Relaxed structures: AlIn3N4

In AlIn3N4, one Al atom in 4 was replaced by Zn or Pb. All runs used one cell of 32 atoms, in which the atoms and the lattice relaxed.

Zn substituting for Al in AlIn3N4 (P-43m), 1 in 4, relaxed in r2SCAN (VASP):
{"group": "I-43m", "cell": {"a": 9.708}, "sites": [["Al", "6b", 0, 0, 0.5], ["In", "24g", 0.0002, 0.2508, 0.7492], ["N", "8c", 0.1221, 0.1221, 0.1221], ["N", "24g", 0.1138, 0.1138, 0.6146], ["Zn", "2a", 0, 0, 0]]}

Zn substituting for Al in AlIn3N4 (P-43m), 1 in 4, relaxed in PBEsol (Quantum ESPRESSO):
{"group": "I-43m", "cell": {"a": 9.671}, "sites": [["Al", "6b", 0, 0, 0.5], ["In", "24g", 0.0001, 0.2506, 0.7494], ["N", "8c", 0.1218, 0.1218, 0.1218], ["N", "24g", 0.1144, 0.1144, 0.6152], ["Zn", "2a", 0, 0, 0]]}

Pb substituting for Al in AlIn3N4 (P-43m), 1 in 4, relaxed in r2SCAN (VASP):
{"group": "I-43m", "cell": {"a": 9.797}, "sites": [["Al", "6b", 0, 0, 0.5], ["In", "24g", 0.0024, 0.2554, 0.7446], ["N", "8c", 0.1323, 0.1323, 0.1323], ["N", "24g", 0.1124, 0.1124, 0.6149], ["Pb", "2a", 0, 0, 0]]}

Pb substituting for Al in AlIn3N4 (P-43m), 1 in 4, relaxed in PBEsol (Quantum ESPRESSO):
{"group": "I-43m", "cell": {"a": 9.758}, "sites": [["Al", "6b", 0, 0, 0.5], ["In", "24g", 0.0024, 0.2551, 0.7449], ["N", "8c", 0.1316, 0.1316, 0.1316], ["N", "24g", 0.113, 0.113, 0.6155], ["Pb", "2a", 0, 0, 0]]}
